Monoclinic V2AsP7 from first principles

The starting structure is that of MnP4 (Cc), with Mn replaced by V, and the P on one of its sites replaced by As.

Method
VASP relaxed the atoms and the lattice in PBE, with PBE PAW potentials (P, V_pv, As), a 520 eV cutoff, Gaussian smearing of 0.1 eV and 6×6×3 k-points along the computed cell's own vectors. The spins are collinear and spin–orbit coupling is left out, so no moment has an orbital part. An atom's moment is the part within a sphere round it, so the atoms' moments needn't add up to the cell's. In a test, such moments on V to Ni lay typically 0.2 to 0.4 μB from measured ordered moments. In a test, a search of spin orders like the one below ended with antiparallel spins for three in four known antiferromagnets, and with parallel ones for seven in eight ferromagnets.

Computing times, on virtual CPUs of a shared Intel Xeon server
Method | k-points | Work | Runs | Total CPU time
PBE (VASP) | 6×6×3 | 1 cell of 20 atoms, relaxed | 4 | 2.9 h
A total includes any relaxation, mostly from another method's geometry, and further runs for band edges, spin states, other properties or references, whose cells and meshes can differ.

The PBE formation energy is against the pure elements, each relaxed by the same method, and has no fitted corrections. In a test on known compounds, such values lay typically 0.05 eV per atom from measured enthalpies, and over 0.18 in one case of ten. It doesn't show whether the crystal is stable against other compounds.

Results
Net spin moment of the 20-atom cell: PBE gives 2.41 μB
Formation energy: PBE gives −0.314 eV/atom
Volume: PBE gives 16.42 Å³ per atom

In PBE the state given has parallel spins, and no gap or one of under 0.1 eV. Its spins started with sizes of 2.5 μB on V. The crystal was first relaxed from a start with parallel spins, and one other pattern of signs was then tried at that geometry. The first state is the one given. The other had antiparallel spins that cancel, and lay within 1 meV per atom of V of it, above or below. So small a difference leaves the true order open. The relaxation kept the symmetry of the atoms and their starting spins. Any distortions of under 0.02 Å were then averaged out.

Structure
The crystal is monoclinic, Cc (No. 9), with a = 5.325 Å, b = 11.136 Å, c = 11.133 Å, β = 95.9°. These and the sites are of the conventional cell, and the computed one has 20 atoms.

Element | Site | Position | Spin moment in PBE (μB)
P | 4a | 0.2681, 0.7244, 0.2758 | −0.01
P | 4a | 0.2867, 0.0339, 0.2751 | 0.02
P | 4a | 0.1715, 0.5386, 0.2096 | 0.02
P | 4a | 0.4244, 0.4114, 0.4511 | 0.00
P | 4a | 0.0376, 0.0914, 0.5319 | 0.00
P | 4a | 0.4179, 0.0941, 0.4636 | −0.01
P | 4a | 0.0425, 0.5941, 0.0186 | −0.01
V | 4a | 0.2289, 0.2495, 0.9866 | 1.00
V | 4a | 0.4807, 0.3813, 0.2425 | −0.01
As | 4a | 0.1617, 0.2288, 0.2068 | 0.00